Relaxed structures: Sc2Hf3C4P

In Sc2Hf3C4P, every Sc atom was replaced by Ga or Y. Each began in the structure of Sc2Hf3C4P, and the atoms and the lattice relaxed within its symmetry.

Y2Hf3C4P (R3m), held on the lattice of Sc2Hf3C4P, relaxed in PBEsol (VASP):
{"group": "R3m", "cell": {"a": 3.301, "c": 42.286}, "sites": [["C", "3a", 0, 0, 0.303], ["C", "3a", 0, 0, 0.5065], ["C", "3a", 0, 0, 0.6962], ["C", "3a", 0, 0, 0.8989], ["Hf", "3a", 0, 0, 0.2034], ["Hf", "3a", 0, 0, 0.3905], ["Hf", "3a", 0, 0, 0.9974], ["P", "3a", 0, 0, 0.0963], ["Y", "3a", 0, 0, 0.6009], ["Y", "3a", 0, 0, 0.8068]]}
